Relaxed structures: Zr3PtNi2Zn3

One point defect at a time was put into Zr3PtNi2Zn3: Ni vacancy; Zr-on-Ni antisite; Zr vacancy. The perfect cell has 27 atoms. Its lattice was held, and the atoms relaxed.

Zr3PtNi2Zn3 (P31m), relaxed in r2SCAN:
{"group": "P31m", "cell": {"a": 6.955, "c": 3.461}, "sites": [["Ni", "2b", "1/3", "2/3", 0.5], ["Pt", "1a", 0, 0, 0.9999], ["Zn", "3c", 0, 0.2735, 0.5], ["Zr", "3c", 0, 0.5947, 0]]}

Zr3PtNi2Zn3 (P31m), relaxed in PBEsol:
{"group": "P31m", "cell": {"a": 6.92, "c": 3.423}, "sites": [["Ni", "2b", "1/3", "2/3", 0.5], ["Pt", "1a", 0, 0, 0.0002], ["Zn", "3c", 0, 0.7253, 0.5], ["Zr", "3c", 0, 0.4044, 0.9999]]}

Zr3PtNi2Zn3 (P31m), relaxed in r2SCAN+rVV10:
{"group": "P31m", "cell": {"a": 6.936, "c": 3.444}, "sites": [["Ni", "2b", "1/3", "2/3", 0.5], ["Pt", "1a", 0, 0, 0.0001], ["Zn", "3c", 0, 0.7264, 0.5], ["Zr", "3c", 0, 0.4053, 0]]}

A neutral Ni vacancy in Zr3PtNi2Zn3 (P31m), 27-atom cell, relaxed in r2SCAN:
{"group": "R3", "cell": {"a": 12.047, "c": 10.382}, "sites": [["Ni", "3a", 0, 0, 0.5085], ["Ni", "3a", 0, 0, 0.8246], ["Ni", "9b", 0.0006, 0.331, 0.1664], ["Pt", "9b", 0.003, 0.6689, 0.9998], ["Zn", "9b", 0.089, 0.574, 0.4975], ["Zn", "9b", 0.0899, 0.8495, 0.1668], ["Zn", "9b", 0.0912, 0.5754, 0.169], ["Zr", "9b", 0.197, 0.4679, 0.6614], ["Zr", "9b", 0.1972, 0.4687, 0.0054], ["Zr", "9b", 0.1977, 0.4657, 0.3338]]}

A neutral Ni vacancy in Zr3PtNi2Zn3 (P31m), 27-atom cell, relaxed in PBEsol:
{"group": "R3", "cell": {"a": 11.986, "c": 10.269}, "sites": [["Ni", "3a", 0, 0, 0.508], ["Ni", "3a", 0, 0, 0.8251], ["Ni", "9b", 0.0006, 0.3314, 0.1665], ["Pt", "9b", 0.0029, 0.6688, 0.9998], ["Zn", "9b", 0.0897, 0.5737, 0.4976], ["Zn", "9b", 0.0901, 0.8507, 0.1667], ["Zn", "9b", 0.0916, 0.8499, 0.5024], ["Zr", "9b", 0.1977, 0.4652, 0.3338], ["Zr", "9b", 0.1977, 0.4686, 0.0048], ["Zr", "9b", 0.1978, 0.468, 0.6619]]}

A neutral Ni vacancy in Zr3PtNi2Zn3 (P31m), 27-atom cell, relaxed in r2SCAN+rVV10:
{"group": "R3", "cell": {"a": 12.014, "c": 10.333}, "sites": [["Ni", "3a", 0, 0, 0.5088], ["Ni", "3a", 0, 0, 0.8244], ["Ni", "9b", 0.0006, 0.331, 0.1665], ["Pt", "9b", 0.0031, 0.6689, 0.9998], ["Zn", "9b", 0.0891, 0.5739, 0.4974], ["Zn", "9b", 0.0899, 0.8496, 0.1667], ["Zn", "9b", 0.0912, 0.5753, 0.1692], ["Zr", "9b", 0.1974, 0.4684, 0.6618], ["Zr", "9b", 0.1974, 0.0617, 0.3383], ["Zr", "9b", 0.1975, 0.4654, 0.3338]]}

A neutral Zr-on-Ni antisite in Zr3PtNi2Zn3 (P31m), 27-atom cell, relaxed in r2SCAN:
{"group": "R3", "cell": {"a": 12.047, "c": 10.382}, "sites": [["Ni", "3a", 0, 0, 0.4869], ["Ni", "3a", 0, 0, 0.8484], ["Ni", "9b", 0.0004, 0.3325, 0.4987], ["Pt", "9b", 0.0068, 0.6671, 0.3362], ["Zn", "9b", 0.0798, 0.5705, 0.8346], ["Zn", "9b", 0.0877, 0.8503, 0.4987], ["Zn", "9b", 0.0904, 0.8492, 0.8403], ["Zr", "3a", 0, 0, 0.1493], ["Zr", "9b", 0.1861, 0.449, 0.6563], ["Zr", "9b", 0.1866, 0.0596, 0.6691], ["Zr", "9b", 0.1951, 0.4642, 0.0046]]}

A neutral Zr-on-Ni antisite in Zr3PtNi2Zn3 (P31m), 27-atom cell, relaxed in PBEsol:
{"group": "R3", "cell": {"a": 11.986, "c": 10.269}, "sites": [["Ni", "3a", 0, 0, 0.4882], ["Ni", "3a", 0, 0, 0.8472], ["Ni", "9b", 0.0004, 0.335, 0.1654], ["Pt", "9b", 0.0062, 0.6675, 0.3356], ["Zn", "9b", 0.0798, 0.5691, 0.8338], ["Zn", "9b", 0.0884, 0.8508, 0.499], ["Zn", "9b", 0.0908, 0.8497, 0.8394], ["Zr", "3a", 0, 0, 0.1526], ["Zr", "9b", 0.1878, 0.0602, 0.6692], ["Zr", "9b", 0.188, 0.451, 0.6574], ["Zr", "9b", 0.195, 0.464, 0.0043]]}

A neutral Zr-on-Ni antisite in Zr3PtNi2Zn3 (P31m), 27-atom cell, relaxed in r2SCAN+rVV10:
{"group": "R3", "cell": {"a": 12.014, "c": 10.333}, "sites": [["Ni", "3a", 0, 0, 0.487], ["Ni", "3a", 0, 0, 0.8482], ["Ni", "9b", 0.0005, 0.3325, 0.4988], ["Pt", "9b", 0.0069, 0.6672, 0.3362], ["Zn", "9b", 0.0798, 0.5703, 0.8344], ["Zn", "9b", 0.0878, 0.8504, 0.4987], ["Zn", "9b", 0.0904, 0.8493, 0.8404], ["Zr", "3a", 0, 0, 0.1491], ["Zr", "9b", 0.1864, 0.4492, 0.6565], ["Zr", "9b", 0.1868, 0.0596, 0.6691], ["Zr", "9b", 0.1951, 0.4642, 0.0044]]}

A neutral Zr vacancy in Zr3PtNi2Zn3 (P31m), 27-atom cell, relaxed in r2SCAN:
26
Lattice="6.9555 0 3.4606 -3.4777 6.0236 3.4606 -3.4777 -6.0236 3.4606" pbc="T T T"
Pt 0.074 0 3.537
Zr 2.977 0 3.479
Zr -1.317 -2.428 3.577
Zr -1.317 2.429 3.577
Zn 5.344 0 5.053
Zn -2.431 -4.422 5.241
Ni 3.625 -1.998 5.25
Zn 1.097 -1.646 5.21
Zn 1.097 1.647 5.21
Ni 3.625 1.999 5.25
Zn -2.431 4.423 5.241
Ni 0.094 -3.979 5.271
Ni 0.094 3.98 5.271
Ni -3.384 -1.963 5.436
Zn -1.778 0 5.353
Ni -3.384 1.964 5.436
Zr 2.136 -3.46 7.038
Pt 0.282 0 6.983
Zr 3.046 0 7.001
Zr 2.136 3.46 7.038
Zr -1.24 -2.338 7.059
Zr -1.24 2.338 7.059
Zn -3.656 0 7.211
Zn 0.986 -1.449 8.996
Zn 0.986 1.449 8.996
Pt -1.462 0 9.187

A neutral Zr vacancy in Zr3PtNi2Zn3 (P31m), 27-atom cell, relaxed in PBEsol:
26
Lattice="6.9201 0 3.4228 -3.46 5.993 3.4228 -3.46 -5.993 3.4228" pbc="T T T"
Zr 2.949 0 3.448
Zr -1.303 -2.412 3.54
Pt 0.073 0 3.501
Zr -1.303 2.412 3.54
Zn 5.317 0 4.986
Zn -2.421 -4.413 5.155
Ni 0.098 -3.964 5.214
Ni 3.609 -1.989 5.204
Zn 1.097 -1.644 5.154
Zn 1.097 1.644 5.154
Ni 3.609 1.989 5.204
Ni 0.098 3.964 5.214
Zn -2.421 4.414 5.155
Zn -1.772 0 5.302
Ni -3.363 -1.958 5.371
Ni -3.363 1.959 5.371
Pt 0.281 0 6.911
Zr 3.031 0 6.931
Zr 2.122 -3.445 6.965
Zr -1.228 -2.328 6.98
Zr -1.228 2.329 6.98
Zr 2.122 3.446 6.965
Zn -3.662 0 7.121
Zn 0.984 -1.439 8.92
Zn 0.984 1.439 8.92
Pt -1.471 0 9.07

A neutral Zr vacancy in Zr3PtNi2Zn3 (P31m), 27-atom cell, relaxed in r2SCAN+rVV10:
26
Lattice="6.9363 0 3.4442 -3.4681 6.007 3.4442 -3.4681 -6.007 3.4442" pbc="T T T"
Pt 0.072 0 3.523
Zr 2.965 0 3.463
Zr -1.314 -2.421 3.562
Zr -1.314 2.421 3.562
Zn 5.335 0 5.022
Zn -2.427 -4.421 5.2
Ni 0.095 -3.971 5.245
Ni 3.617 -1.992 5.221
Zn 1.096 -1.644 5.184
Zn 1.096 1.644 5.184
Ni 3.617 1.993 5.221
Ni 0.095 3.972 5.245
Zn -2.427 4.421 5.2
Zn -1.773 0 5.336
Ni -3.375 -1.956 5.416
Ni -3.375 1.956 5.416
Pt 0.287 0 6.948
Zr 2.133 -3.445 7.007
Zr -1.235 -2.332 7.025
Zr 3.044 0 6.971
Zr -1.235 2.333 7.025
Zr 2.133 3.445 7.007
Zn -3.669 0 7.171
Zn 0.984 -1.435 8.968
Zn 0.984 1.436 8.968
Pt -1.459 0 9.136
